Relaxed structures: In3GaAl4O12

In In3GaAl4O12, every In atom was replaced by Sc, Y or Bi. Each began in the structure of In3GaAl4O12, and the atoms and the lattice relaxed within its symmetry.

Y3GaAl4O12 (R3), held on the lattice of In3GaAl4O12, relaxed in PBEsol (VASP):
{"group": "R3", "cell": {"a": 5.087, "c": 26.71}, "sites": [["Al", "3a", 0, 0, 0.0739], ["Al", "3a", 0, 0, 0.3249], ["Al", "3a", 0, 0, 0.5769], ["Al", "3a", 0, 0, 0.8244], ["Ga", "3a", 0, 0, 0.9294], ["O", "9b", 0.0378, 0.6983, 0.2863], ["O", "9b", 0.0946, 0.3477, 0.0382], ["O", "9b", 0.0966, 0.3417, 0.5377], ["O", "9b", 0.0999, 0.7592, 0.787], ["Y", "3a", 0, 0, 0.1902], ["Y", "3a", 0, 0, 0.4403], ["Y", "3a", 0, 0, 0.6922]]}
